Crystal record: LiScRhAs (F-43m)

LiScRhAs was built from LiScRhSb (F-43m) by replacing Sb by As.

We optimised the atoms and lattice with plane-wave r2SCAN in VASP, keeping the symmetry. For comparison we relaxed it with the hybrid HSE06 (VASP).

Computing times, on virtual CPUs of a shared Intel Xeon server
Method | k-points | One run
r2SCAN (VASP) | 8×8×8 | not given
MS2 (GPAW) | 8×8×8 | 47 s on 2 CPUs
mTASK (VASP) | 8×8×8 | not given
r2SCAN50 (VASP) | 4×4×4 | not given
HSE06 (VASP) | 4×4×4 | not given
PBEsol+DMFT (w2dynamics) | 16×16×16 | not given
One run is the wall time to compute the 4-atom cell from scratch, at fixed geometry with those k-points, plus any analysis of its bands, orbitals and charges, which differs between methods. Semilocal runs correct the energies, forces and stresses of r2SCAN50 (VASP) and HSE06 (VASP) for a coarse k-mesh, and a single run's time leaves them out. DMFT's k-points and times are for primitive cells, which can have fewer atoms, and one run covers its bands and all the iterations of its loop.

A mobility here is the drift mobility that phonons alone allow, with no impurities, defects or alloy disorder; a Hall mobility can be 0.6 to 2 times that. It is from the Boltzmann equation at the r2SCAN geometry, with bands fitted to a separate HSE06 run and spin–orbit coupling added. The phonons and couplings are PBEsol's, as the program for them takes no meta-GGA. The phonons are adjusted to match the speeds of sound and zone-centre vibrations of r2SCAN (VASP), and PBEsol's permittivity is lowered by a rule tuned to measured ones. In tests with r2SCAN the mobility was 0.7 to 1.2 times the highest measured one for the purest crystals (Si, Ge, GaAs and InP). Across 33 crystals this ratio was typically 1.3, as it was with PBEsol, and between 0.8 and 5 in four cases out of five. A change of under about 10% can be numerical. The HSE06 k-mesh is coarse, which can put its gap about 0.1 eV off.

data_LiScRhAs
_symmetry_space_group_name_H-M 'F-43m'
_symmetry_Int_Tables_number 216
_cell_length_a 6.176
_cell_length_b 6.176
_cell_length_c 6.176
_cell_angle_alpha 90
_cell_angle_beta 90
_cell_angle_gamma 90
loop_
_atom_site_label
_atom_site_fract_x
_atom_site_fract_y
_atom_site_fract_z
Li1 0 0 0
Sc1 0.25 0.25 0.25
Rh1 0 0 0.5
As1 0.25 0.25 0.75

At 0 K, r2SCAN finds no imaginary vibration at the zone centre.

Band gap (eV): r2SCAN gives 0.72, HSE06 gives 0.99
Formation energy (eV/atom): r2SCAN gives −0.932, HSE06 gives −1.040
Volume per atom (Å³): r2SCAN gives 14.73, HSE06 gives 14.55
Electron mobility at 300 K (mean over directions), in cm²/(V s): r2SCAN gives 51

In r2SCAN the gap is indirect; the valence edge is mainly Sc d; the conduction edge is mainly As s, Sc s and Rh s. r2SCAN50 typically makes a semiconductor's gap 2.2 eV too wide. The hybrid r2SCAN50 in the program VASP disagrees on the band gap, giving 2.87 eV. LDA+SOC in the program GPAW disagrees on the band gap, giving 0.32 eV. Dynamical mean-field theory (PBEsol+DMFT in w2dynamics; U = 4.5 eV and J = 0.67 eV on Rh d; a static U of 2 eV on As p) describes the paramagnet at 600 K. Such results depend on U and J, and a gap is typically 0.6 eV off. The paramagnet is an insulator, whose states are 28% Rh d just below the gap and 19% just above. It has a gap of about 0.5 eV and no large unscreened d moment.